Crystal record: SrTi2SnO6 (R32)

This crystal was built from BaTi2HfO6 (R32; itself made from LaAlO3 by substitution) by replacing Ba by Sr, then replacing Hf by Sn.

We optimised the atoms and lattice with plane-wave PBE, keeping the symmetry. We then ran the hybrid HSE06 and r2SCAN on the result. For comparison we relaxed it with the machine-learned potential SevenNet-l3i5.

Computing times, on virtual CPUs of a shared Intel Xeon (Granite Rapids) server
Method | k-points | One run
PBE | 7×7×7 | 34 s on 1 CPU
r2SCAN | 7×7×7 | 44 s on 1 CPU
HSE06 | 4×4×4 | 1.7 min on 2 CPUs
SevenNet-l3i5 | n/a | under 1 s on 1 CPU
One run is the wall time to compute the 10-atom cell from scratch, at fixed geometry with those k-points, plus any analysis of its bands, orbitals and charges, which differs between methods.

A machine-learned potential finds that this structure, once disturbed, distorts and gains at least 41 meV per atom. In PBE, the valence edge lies off the points of symmetry and was only roughly located, which at times puts the hole mass 10% or more off.

The crystal is trigonal (R32). Its primitive cell in POSCAR format:
SrTi2SnO6
1.0
2.7876 1.6094 4.5324
-2.7876 1.6094 4.5324
0 -3.2188 4.5324
O Ti Sr Sn
6 2 1 1
Direct
0.5348 0 0.4652
0 0.4652 0.5348
0.4652 0.5348 0
0.9602 0.5 0.0398
0.0398 0.9602 0.5
0.5 0.0398 0.9602
0.7497 0.7497 0.7497
0.2503 0.2503 0.2503
0 0 0
0.5 0.5 0.5

Property | Method and value
Band gap (eV) | PBE gives 1.32, HSE06 gives 2.26, r2SCAN gives 1.49
Formation energy (eV/atom) | PBE gives −2.666, SevenNet-l3i5 gives −2.668
Volume per atom (Å³) | PBE gives 12.20, SevenNet-l3i5 gives 12.23
Harmonic-mean hole mass (m_e) | PBE gives 1.06, r2SCAN gives 0.95

In PBE the gap is indirect; the valence edge is mainly O p and Sn s; the conduction edge is mainly Ti d.

At 0 K, SevenNet-l3i5 finds it unstable, with imaginary vibration at the zone centre (down to 170i cm⁻¹).